Relaxed structures: AuSn

In AuSn, every Au atom was replaced by Ni, Rh or Pd. Each began in the structure of AuSn, and the atoms and the lattice relaxed within its symmetry.

AuSn (P63/mmc), relaxed in LDA (VASP):
{"group": "P6_3/mmc", "cell": {"a": 4.301, "c": 5.5}, "sites": [["Au", "2a", 0, 0, 0], ["Sn", "2c", "1/3", "2/3", 0.25]]}

AuSn (P63/mmc), relaxed in SG4 (VASP):
{"group": "P6_3/mmc", "cell": {"a": 4.329, "c": 5.52}, "sites": [["Au", "2a", 0, 0, 0], ["Sn", "2c", "1/3", "2/3", 0.25]]}

AuSn (P63/mmc), relaxed in SCAN (VASP):
{"group": "P6_3/mmc", "cell": {"a": 4.323, "c": 5.523}, "sites": [["Au", "2a", 0, 0, 0], ["Sn", "2c", "1/3", "2/3", 0.25]]}

NiSn (P63/mmc), relaxed in LDA (VASP):
{"group": "P6_3/mmc", "cell": {"a": 3.891, "c": 4.985}, "sites": [["Ni", "2a", 0, 0, 0], ["Sn", "2c", "1/3", "2/3", 0.25]]}

NiSn (P63/mmc), relaxed in SG4 (VASP):
{"group": "P6_3/mmc", "cell": {"a": 3.926, "c": 5.017}, "sites": [["Ni", "2a", 0, 0, 0], ["Sn", "2c", "1/3", "2/3", 0.25]]}

NiSn (P63/mmc), relaxed in SCAN (VASP):
{"group": "P6_3/mmc", "cell": {"a": 3.93, "c": 5.02}, "sites": [["Ni", "2a", 0, 0, 0], ["Sn", "2c", "1/3", "2/3", 0.25]]}

NiSn (P63/mmc), relaxed in HSE06 (our DFT code):
{"group": "P6_3/mmc", "cell": {"a": 3.925, "c": 5.066}, "sites": [["Ni", "2a", 0, 0, 0], ["Sn", "2c", "1/3", "2/3", 0.25]]}

RhSn (P63/mmc), relaxed in SG4 (VASP):
{"group": "P6_3/mmc", "cell": {"a": 3.897, "c": 5.694}, "sites": [["Rh", "2a", 0, 0, 0], ["Sn", "2c", "1/3", "2/3", 0.25]]}

RhSn (P63/mmc), relaxed in SCAN (VASP):
{"group": "P6_3/mmc", "cell": {"a": 3.912, "c": 5.701}, "sites": [["Rh", "2a", 0, 0, 0], ["Sn", "2c", "1/3", "2/3", 0.25]]}

RhSn (P63/mmc), relaxed in HSE06 (our DFT code):
{"group": "P6_3/mmc", "cell": {"a": 3.887, "c": 5.749}, "sites": [["Rh", "2a", 0, 0, 0], ["Sn", "2c", "1/3", "2/3", 0.25]]}

PdSn (P63/mmc), relaxed in LDA (VASP):
{"group": "P6_3/mmc", "cell": {"a": 4.038, "c": 5.463}, "sites": [["Pd", "2a", 0, 0, 0], ["Sn", "2c", "1/3", "2/3", 0.25]]}

PdSn (P63/mmc), relaxed in SG4 (VASP):
{"group": "P6_3/mmc", "cell": {"a": 4.067, "c": 5.5}, "sites": [["Pd", "2a", 0, 0, 0], ["Sn", "2c", "1/3", "2/3", 0.25]]}

PdSn (P63/mmc), relaxed in SCAN (VASP):
{"group": "P6_3/mmc", "cell": {"a": 4.083, "c": 5.516}, "sites": [["Pd", "2a", 0, 0, 0], ["Sn", "2c", "1/3", "2/3", 0.25]]}

PdSn (P63/mmc), relaxed in HSE06 (our DFT code):
{"group": "P6_3/mmc", "cell": {"a": 4.101, "c": 5.501}, "sites": [["Pd", "2a", 0, 0, 0], ["Sn", "2c", "1/3", "2/3", 0.25]]}

PdSn (P63/mmc), held on the lattice of AuSn, relaxed in r2SCAN (our DFT code):
{"group": "P6_3/mmc", "cell": {"a": 4.357, "c": 5.595}, "sites": [["Pd", "2a", 0, 0, 0], ["Sn", "2c", "1/3", "2/3", 0.25]]}

PdSn (P63/mmc), held on the lattice of AuSn, relaxed in PBEsol (our DFT code):
{"group": "P6_3/mmc", "cell": {"a": 4.336, "c": 5.54}, "sites": [["Pd", "2a", 0, 0, 0], ["Sn", "2c", "1/3", "2/3", 0.25]]}

PdSn (P63/mmc), held on the lattice of AuSn, relaxed in LDA (VASP):
{"group": "P6_3/mmc", "cell": {"a": 4.301, "c": 5.501}, "sites": [["Pd", "2a", 0, 0, 0], ["Sn", "2c", "1/3", "2/3", 0.25]]}

PdSn (P63/mmc), held on the lattice of AuSn, relaxed in SG4 (VASP):
{"group": "P6_3/mmc", "cell": {"a": 4.328, "c": 5.52}, "sites": [["Pd", "2a", 0, 0, 0], ["Sn", "2c", "1/3", "2/3", 0.25]]}

PdSn (P63/mmc), held on the lattice of AuSn, relaxed in SCAN (VASP):
{"group": "P6_3/mmc", "cell": {"a": 4.323, "c": 5.523}, "sites": [["Pd", "2a", 0, 0, 0], ["Sn", "2c", "1/3", "2/3", 0.25]]}

PdSn (P63/mmc), held on the lattice of AuSn, relaxed in HSE06 (our DFT code):
{"group": "P6_3/mmc", "cell": {"a": 4.364, "c": 5.582}, "sites": [["Pd", "2a", 0, 0, 0], ["Sn", "2c", "1/3", "2/3", 0.25]]}
